Relaxed structures: AgCu2PS4

In AgCu2PS4, one Ag atom in 4 was replaced by Mn or Hg. All runs used one cell of 32 atoms, in which the atoms and the lattice relaxed.

AgCu2PS4 (Pmn21), relaxed in BEEF-vdW (VASP):
{"group": "Pmn2_1", "cell": {"a": 7.769, "b": 6.366, "c": 6.277}, "sites": [["Ag", "2a", 0, 0.1464, 0.9966], ["Cu", "4b", 0.2479, 0.3161, 0.4958], ["P", "2a", 0, 0.8113, 0.5041], ["S", "2a", 0, 0.1292, 0.5884], ["S", "2a", 0, 0.7764, 0.1736], ["S", "4b", 0.2177, 0.663, 0.627]]}

Mn substituting for Ag in AgCu2PS4 (Pmn21), 1 in 4, spin-polarized, relaxed in r2SCAN (our DFT code):
32
Lattice="0 6.305 6.1539 0 -6.3086 6.1574 7.5735 -0.0018 6.1557" pbc="T T T"
S 0 -0.825 2.473
P 0 1.17 3.032
S 0 -5.055 5.098
S 0 1.296 5.158
S 1.915 -2.087 5.412
S 3.824 0.866 5.641
Mn 0 -0.907 6.105
Ag 0 5.231 6.129
Cu 1.851 -4.247 6.167
P 3.775 -1.16 6.152
Cu 1.904 2.019 6.181
S 3.82 -1.387 8.223
S 3.754 4.92 8.221
S 1.676 -4.171 8.454
S 0 -0.832 8.55
S 1.681 2.143 8.451
S 5.897 2.136 8.452
Cu 1.859 -1.999 9.224
P 0 1.185 9.187
Cu 5.715 4.308 9.223
Ag 3.782 -5.383 9.296
Cu 5.736 -2.015 9.308
Ag 3.791 0.924 9.294
Cu 1.838 4.291 9.306
S 2.155 -2.165 11.486
S 5.419 4.142 11.484
S 5.658 -2.089 11.568
S 3.749 0.864 11.796
Cu 5.722 -4.248 12.322
P 3.799 -1.161 12.308
Cu 5.67 2.018 12.336
S 5.892 2.141 14.607

Mn substituting for Ag in AgCu2PS4 (Pmn21), 1 in 4, spin-polarized, relaxed in PBEsol (our DFT code):
32
Lattice="0 6.2513 6.0928 0 -6.2627 6.1044 7.4452 -0.0057 6.0986" pbc="T T T"
S 0 -0.847 2.425
P 0 1.151 3.019
S 0 -5.003 5.08
S 0 1.193 5.179
S 1.886 -2.073 5.375
S 3.747 0.87 5.55
Cu 1.839 -4.213 6.118
P 3.713 -1.15 6.089
Mn 0 -0.916 6.06
Cu 1.86 2.001 6.134
Ag 0 5.23 6.061
S 3.744 -1.367 8.163
S 3.701 4.89 8.157
S 1.683 -4.136 8.373
S 0 -0.848 8.406
S 1.691 2.143 8.38
S 5.763 2.121 8.367
Cu 1.804 -1.995 9.139
P 0 1.168 9.095
Cu 5.641 4.262 9.134
Ag 3.717 -5.357 9.198
Cu 5.636 -1.996 9.233
Ag 3.728 0.9 9.192
Cu 1.809 4.261 9.227
S 2.083 -2.171 11.374
S 5.363 4.086 11.368
S 5.559 -2.079 11.473
S 3.698 0.864 11.649
Cu 5.606 -4.219 12.217
P 3.733 -1.156 12.188
Cu 5.585 1.995 12.233
S 5.754 2.138 14.479

Mn substituting for Ag in AgCu2PS4 (Pmn21), 1 in 4, spin-polarized, relaxed in BEEF-vdW (VASP):
32
Lattice="0 6.4009 6.2496 0 -6.4114 6.2603 7.6761 -0.0053 6.255" pbc="T T T"
S 0 -0.809 2.505
P 0 1.193 3.084
S 0 -5.133 5.153
S 0 1.274 5.237
S 1.957 -2.103 5.524
S 3.87 0.841 5.737
Mn 0 -0.914 6.197
Ag 0 5.307 6.203
Cu 1.88 -4.317 6.268
P 3.818 -1.188 6.255
Cu 1.922 2.041 6.289
S 3.867 -1.431 8.326
S 3.809 4.975 8.321
S 1.683 -4.247 8.605
S 1.689 2.175 8.603
S 5.993 2.159 8.599
S 0 -0.814 8.656
P 0 1.208 9.328
Ag 3.834 -5.492 9.445
Cu 1.865 -2.017 9.372
Ag 3.842 0.915 9.44
Cu 5.811 4.389 9.367
Cu 5.822 -2.028 9.477
Cu 1.854 4.378 9.472
S 2.22 -2.209 11.674
S 5.456 4.197 11.669
S 5.719 -2.108 11.779
S 3.806 0.836 11.991
Cu 5.796 -4.323 12.523
P 3.858 -1.193 12.51
Cu 5.754 2.036 12.544
S 5.987 2.17 14.858

Mn substituting for Ag in AgCu2PS4 (Pmn21), 1 in 4, spin-polarized, relaxed in HSE06 (our DFT code):
32
Lattice="0 6.3641 6.1908 0 -6.3665 6.1932 7.6409 -0.0012 6.192" pbc="T T T"
S 0 -0.783 2.491
P 0 1.197 3.049
S 0 -5.108 5.101
S 0 1.343 5.146
S 1.954 -2.101 5.461
S 3.86 0.827 5.666
Mn 0 -0.903 6.113
Cu 1.87 -4.303 6.204
P 3.807 -1.181 6.189
Cu 1.942 2.023 6.215
Ag 0 5.299 6.159
S 3.858 -1.4 8.248
S 3.783 4.965 8.246
S 1.674 -4.215 8.527
S 1.676 2.146 8.517
S 5.967 2.15 8.526
S 0 -0.793 8.61
P 0 1.2 9.241
Ag 3.815 -5.45 9.336
Cu 1.881 -1.996 9.285
Ag 3.826 0.916 9.335
Cu 5.76 4.37 9.284
Cu 5.801 -2.025 9.363
Cu 1.84 4.34 9.362
S 2.19 -2.169 11.581
S 5.451 4.196 11.58
S 5.687 -2.102 11.653
S 3.781 0.825 11.858
Cu 5.771 -4.304 12.396
P 3.834 -1.182 12.381
Cu 5.699 2.022 12.407
S 5.965 2.144 14.709

Hg substituting for Ag in AgCu2PS4 (Pmn21), 1 in 4, relaxed in r2SCAN (our DFT code):
32
Lattice="0 6.2602 6.2197 0 -6.1855 6.143 7.7919 0.0373 6.1814" pbc="T T T"
S 0 -0.824 2.574
P 0 1.2 3.103
S 0 -4.592 5.134
S 0 1.407 5.16
S 2.407 -2.154 5.268
S 3.887 0.891 5.628
P 3.967 -1.133 6.12
Cu 1.98 -4.26 6.219
Hg 0 -1.253 6.217
Cu 1.943 2.02 6.194
Ag 0 5.519 6.27
S 3.888 -1.342 8.193
S 3.904 4.881 8.232
S 1.706 -4.066 8.476
S 1.699 2.142 8.478
S 6.086 2.156 8.515
S 0 -0.759 8.867
Ag 3.907 -5.248 9.248
Cu 5.849 -1.915 9.21
Cu 1.943 4.308 9.248
Cu 1.952 -1.91 9.292
Ag 3.885 0.975 9.286
P 0 1.265 9.296
Cu 5.84 4.313 9.33
S 5.385 -2.117 11.449
S 2.075 -1.967 11.591
S 5.717 4.256 11.629
S 3.905 0.929 11.81
P 3.825 -1.096 12.301
Cu 5.812 -4.223 12.4
Cu 5.849 2.057 12.375
S 6.093 2.18 14.66

Hg substituting for Ag in AgCu2PS4 (Pmn21), 1 in 4, relaxed in PBEsol (our DFT code):
32
Lattice="0 6.2332 6.1812 0 -6.1286 6.0746 7.6606 0.0523 6.1279" pbc="T T T"
S 0 -0.838 2.51
P 0 1.177 3.086
S 0 -4.509 5.109
S 2.35 -2.141 5.216
S 0 1.318 5.165
S 3.815 0.938 5.557
Hg 0 -1.298 6.13
P 3.91 -1.088 6.06
Cu 1.894 2.047 6.147
Cu 1.952 -4.219 6.189
Ag 0 5.56 6.217
S 3.819 -1.294 8.141
S 3.842 4.887 8.195
S 1.721 -4.016 8.42
S 1.708 2.16 8.405
S 5.94 2.165 8.473
S 0 -0.756 8.674
Cu 5.751 -1.892 9.133
Ag 3.858 -5.216 9.158
Cu 1.899 -1.873 9.21
Ag 3.803 0.965 9.211
P 0 1.265 9.218
Cu 1.909 4.289 9.186
Cu 5.761 4.307 9.264
S 5.311 -2.089 11.344
S 1.988 -1.916 11.478
S 5.673 4.265 11.532
S 3.846 0.99 11.685
P 3.75 -1.036 12.188
Cu 5.709 -4.166 12.317
Cu 5.767 2.099 12.275
S 5.953 2.212 14.533

Hg substituting for Ag in AgCu2PS4 (Pmn21), 1 in 4, relaxed in BEEF-vdW (VASP):
32
Lattice="0 6.3443 6.312 0 -6.2944 6.2601 7.9428 0.025 6.2861" pbc="T T T"
S 0 -0.805 2.621
P 0 1.233 3.144
S 0 -4.634 5.201
S 0 1.484 5.2
S 2.485 -2.211 5.369
S 3.96 0.854 5.728
P 4.043 -1.182 6.226
Cu 2.021 -4.387 6.332
Hg 0 -1.232 6.321
Cu 1.988 2.018 6.297
Ag 0 5.624 6.355
S 3.968 -1.398 8.309
S 3.975 4.921 8.335
S 1.717 -4.151 8.628
S 1.708 2.152 8.628
S 6.226 2.168 8.654
S 0 -0.762 9.078
Ag 3.984 -5.364 9.415
Cu 5.972 -1.943 9.37
Ag 3.959 0.956 9.441
Cu 1.971 4.376 9.396
Cu 1.999 -1.948 9.458
P 0 1.279 9.451
Cu 5.944 4.371 9.484
S 5.458 -2.186 11.655
S 2.136 -2.016 11.807
S 5.806 4.303 11.833
S 3.983 0.879 12.014
P 3.899 -1.157 12.512
Cu 5.922 -4.362 12.618
Cu 5.954 2.043 12.583
S 6.235 2.177 14.914

Hg substituting for Ag in AgCu2PS4 (Pmn21), 1 in 4, relaxed in HSE06 (our DFT code):
32
Lattice="0 6.3041 6.2525 0 -6.2282 6.1746 7.8665 0.038 6.2136" pbc="T T T"
S 0 -0.786 2.565
P 0 1.208 3.126
S 0 -4.608 5.129
S 0 1.354 5.179
S 2.45 -2.15 5.318
S 3.934 0.865 5.655
P 4.015 -1.141 6.153
Cu 1.956 2.021 6.219
Cu 1.998 -4.302 6.261
Hg 0 -1.337 6.251
Ag 0 5.576 6.278
S 3.93 -1.354 8.211
S 3.936 4.912 8.25
S 1.696 2.158 8.542
S 1.699 -4.106 8.553
S 6.167 2.161 8.592
S 0 -0.716 8.877
Ag 3.953 -5.303 9.288
Cu 1.961 -1.898 9.337
Cu 5.913 -1.899 9.259
Ag 3.914 0.963 9.327
P 0 1.293 9.338
Cu 1.953 4.367 9.298
Cu 5.906 4.368 9.376
S 5.417 -2.112 11.531
S 2.108 -1.961 11.668
S 5.758 4.305 11.707
S 3.932 0.903 11.868
P 3.852 -1.103 12.366
Cu 5.911 2.059 12.433
Cu 5.868 -4.264 12.475
S 6.171 2.196 14.755
